Relaxed structures: PdS2

Films of PdS2 with (010) faces were cut to different thicknesses. Each has the bulk's composition, and bare surfaces. The in-plane lattice was held at the bulk's, and all atoms relaxed.

PdS2 (Pbca), relaxed in PBEsol:
{"group": "Pbca", "cell": {"a": 5.453, "b": 5.531, "c": 7.487}, "sites": [["Pd", "4a", 0, 0, 0], ["S", "8c", 0.1063, 0.1117, 0.4175]]}

The (010) surface of PdS2 (Pbca), 5.6 Å film, relaxed in PBEsol:
12
Lattice="7.4822 0 0 0 5.4536 0 0 0 17.0179" pbc="T T F"
S 2.761 0.672 6.401
S 0.981 3.399 6.401
Pd 2.963 2.723 7.392
Pd 0.778 5.45 7.392
S 7.329 2.059 7.547
S 3.894 4.785 7.547
S 3.588 2.059 9.471
S 0.153 4.785 9.471
Pd 6.704 2.723 9.625
Pd 4.519 5.45 9.625
S 6.502 0.672 10.617
S 4.722 3.399 10.617

The (010) surface of PdS2 (Pbca), 8.4 Å film, relaxed in PBEsol:
18
Lattice="7.4822 0 0 0 5.4536 0 0 0 19.8107" pbc="T T F"
S 2.828 0.725 6.34
S 0.913 3.452 6.34
Pd 0.719 0.09 7.204
Pd 3.022 2.816 7.204
S 7.333 2.173 7.633
S 3.891 4.9 7.633
S 3.093 2.131 9.384
S 0.648 4.858 9.384
Pd 3.741 0 9.905
Pd 0 2.727 9.905
S 6.834 0.596 10.427
S 4.389 3.322 10.427
S 3.592 0.554 12.178
S 0.15 3.281 12.178
Pd 4.461 2.637 12.607
Pd 6.763 5.364 12.607
S 6.569 2.002 13.47
S 4.654 4.729 13.47

The (010) surface of PdS2 (Pbca), 11.2 Å film, relaxed in PBEsol:
24
Lattice="7.4822 0 0 0 5.4536 0 0 0 22.6034" pbc="T T F"
S 2.802 0.685 6.346
S 0.94 3.412 6.346
Pd 0.699 0.058 7.193
Pd 3.042 2.785 7.193
S 7.295 2.139 7.601
S 3.928 4.865 7.601
S 3.18 2.087 9.352
S 0.561 4.813 9.352
Pd 7.478 2.675 9.877
Pd 3.745 5.402 9.877
S 6.849 0.537 10.561
S 4.374 3.264 10.561
S 3.108 0.537 12.043
S 0.633 3.264 12.043
Pd 3.737 2.675 12.726
Pd 0.004 5.402 12.726
S 6.921 2.087 13.251
S 4.302 4.813 13.251
S 3.554 2.139 15.002
S 0.187 4.865 15.002
Pd 4.44 0.058 15.411
Pd 6.783 2.785 15.411
S 6.543 0.685 16.257
S 4.681 3.412 16.257
